Relaxed structures: NaLiMgZrSe4

A uniaxial stress strained NaLiMgZrSe4 along [100]. Positive strain is tensile. Indices refer to the conventional cell of the ordered crystal (P2/m). The atoms and the rest of the lattice relaxed, so that the only stress is the imposed one.

NaLiMgZrSe4 (P2/m), relaxed in HSE06 (VASP):
{"group": "P2/m", "cell": {"a": 6.712, "b": 3.895, "c": 7.057, "beta": 108.83}, "sites": [["Li", "1a", 0, 0, 0], ["Mg", "1f", 0, 0.5, 0.5], ["Na", "1e", 0.5, 0.5, 0], ["Se", "2m", 0.2432, 0, 0.7219], ["Se", "2n", 0.256, 0.5, 0.268], ["Zr", "1g", 0.5, 0, 0.5]]}

NaLiMgZrSe4 (P2/m), -0.5% uniaxial strain along [100], relaxed in HSE06 (VASP):
{"group": "P2/m", "cell": {"a": 6.679, "b": 3.899, "c": 7.061, "beta": 108.71}, "sites": [["Li", "1a", 0, 0, 0], ["Mg", "1f", 0, 0.5, 0.5], ["Na", "1e", 0.5, 0.5, 0], ["Se", "2m", 0.2429, 0, 0.7225], ["Se", "2n", 0.2558, 0.5, 0.2683], ["Zr", "1g", 0.5, 0, 0.5]]}

NaLiMgZrSe4 (P2/m), -0.5% uniaxial strain along [100], relaxed in PBEsol (VASP):
{"group": "P2/m", "cell": {"a": 6.639, "b": 3.878, "c": 7.006, "beta": 108.78}, "sites": [["Li", "1a", 0, 0, 0], ["Mg", "1f", 0, 0.5, 0.5], ["Na", "1e", 0.5, 0.5, 0], ["Se", "2m", 0.2423, 0, 0.725], ["Se", "2n", 0.2548, 0.5, 0.2665], ["Zr", "1g", 0.5, 0, 0.5]]}

NaLiMgZrSe4 (P2/m), -0.5% uniaxial strain along [100], relaxed in r2SCAN (VASP):
{"group": "P2/m", "cell": {"a": 6.692, "b": 3.913, "c": 7.032, "beta": 108.8}, "sites": [["Li", "1a", 0, 0, 0], ["Mg", "1f", 0, 0.5, 0.5], ["Na", "1e", 0.5, 0.5, 0], ["Se", "2m", 0.2428, 0, 0.7244], ["Se", "2n", 0.255, 0.5, 0.2668], ["Zr", "1g", 0.5, 0, 0.5]]}

NaLiMgZrSe4 (P2/m), -1% uniaxial strain along [100], relaxed in HSE06 (VASP):
{"group": "P2/m", "cell": {"a": 6.645, "b": 3.904, "c": 7.064, "beta": 108.59}, "sites": [["Li", "1a", 0, 0, 0], ["Mg", "1f", 0, 0.5, 0.5], ["Na", "1e", 0.5, 0.5, 0], ["Se", "2m", 0.2426, 0, 0.7231], ["Se", "2n", 0.2557, 0.5, 0.2686], ["Zr", "1g", 0.5, 0, 0.5]]}

NaLiMgZrSe4 (P2/m), -1% uniaxial strain along [100], relaxed in PBEsol (VASP):
{"group": "P2/m", "cell": {"a": 6.605, "b": 3.883, "c": 7.013, "beta": 108.71}, "sites": [["Li", "1a", 0, 0, 0], ["Mg", "1f", 0, 0.5, 0.5], ["Na", "1e", 0.5, 0.5, 0], ["Se", "2m", 0.2421, 0, 0.7254], ["Se", "2n", 0.2545, 0.5, 0.2667], ["Zr", "1g", 0.5, 0, 0.5]]}

NaLiMgZrSe4 (P2/m), -1% uniaxial strain along [100], relaxed in r2SCAN (VASP):
{"group": "P2/m", "cell": {"a": 6.659, "b": 3.917, "c": 7.036, "beta": 108.7}, "sites": [["Li", "1a", 0, 0, 0], ["Mg", "1f", 0, 0.5, 0.5], ["Na", "1e", 0.5, 0.5, 0], ["Se", "2m", 0.2426, 0, 0.725], ["Se", "2n", 0.2548, 0.5, 0.2671], ["Zr", "1g", 0.5, 0, 0.5]]}

NaLiMgZrSe4 (P2/m), -1.5% uniaxial strain along [100], relaxed in HSE06 (VASP):
{"group": "P2/m", "cell": {"a": 6.611, "b": 3.909, "c": 7.068, "beta": 108.49}, "sites": [["Li", "1a", 0, 0, 0], ["Mg", "1f", 0, 0.5, 0.5], ["Na", "1e", 0.5, 0.5, 0], ["Se", "2m", 0.2423, 0, 0.7236], ["Se", "2n", 0.2555, 0.5, 0.2688], ["Zr", "1g", 0.5, 0, 0.5]]}

NaLiMgZrSe4 (P2/m), -1.5% uniaxial strain along [100], relaxed in PBEsol (VASP):
{"group": "P2/m", "cell": {"a": 6.572, "b": 3.887, "c": 7.02, "beta": 108.64}, "sites": [["Li", "1a", 0, 0, 0], ["Mg", "1f", 0, 0.5, 0.5], ["Na", "1e", 0.5, 0.5, 0], ["Se", "2m", 0.2419, 0, 0.7259], ["Se", "2n", 0.2543, 0.5, 0.2669], ["Zr", "1g", 0.5, 0, 0.5]]}

NaLiMgZrSe4 (P2/m), -1.5% uniaxial strain along [100], relaxed in r2SCAN (VASP):
{"group": "P2/m", "cell": {"a": 6.625, "b": 3.922, "c": 7.041, "beta": 108.59}, "sites": [["Li", "1a", 0, 0, 0], ["Mg", "1f", 0, 0.5, 0.5], ["Na", "1e", 0.5, 0.5, 0], ["Se", "2m", 0.2423, 0, 0.7255], ["Se", "2n", 0.2546, 0.5, 0.2673], ["Zr", "1g", 0.5, 0, 0.5]]}

NaLiMgZrSe4 (P2/m), -1.5% uniaxial strain along [100], other dimensions held, relaxed in HSE06 (VASP):
{"group": "P2/m", "cell": {"a": 6.612, "b": 3.895, "c": 7.045, "beta": 108.57}, "sites": [["Li", "1a", 0, 0, 0], ["Mg", "1f", 0, 0.5, 0.5], ["Na", "1e", 0.5, 0.5, 0], ["Se", "2m", 0.2424, 0, 0.7241], ["Se", "2n", 0.2549, 0.5, 0.2678], ["Zr", "1g", 0.5, 0, 0.5]]}

NaLiMgZrSe4 (P2/m), -1.5% uniaxial strain along [100], other dimensions held, relaxed in PBEsol (VASP):
{"group": "P2/m", "cell": {"a": 6.572, "b": 3.874, "c": 6.989, "beta": 108.6}, "sites": [["Li", "1a", 0, 0, 0], ["Mg", "1f", 0, 0.5, 0.5], ["Na", "1e", 0.5, 0.5, 0], ["Se", "2m", 0.2416, 0, 0.7266], ["Se", "2n", 0.254, 0.5, 0.266], ["Zr", "1g", 0.5, 0, 0.5]]}

NaLiMgZrSe4 (P2/m), -1.5% uniaxial strain along [100], other dimensions held, relaxed in r2SCAN (VASP):
{"group": "P2/m", "cell": {"a": 6.625, "b": 3.909, "c": 7.017, "beta": 108.65}, "sites": [["Li", "1a", 0, 0, 0], ["Mg", "1f", 0, 0.5, 0.5], ["Na", "1e", 0.5, 0.5, 0], ["Se", "2m", 0.2423, 0, 0.726], ["Se", "2n", 0.2541, 0.5, 0.2664], ["Zr", "1g", 0.5, 0, 0.5]]}
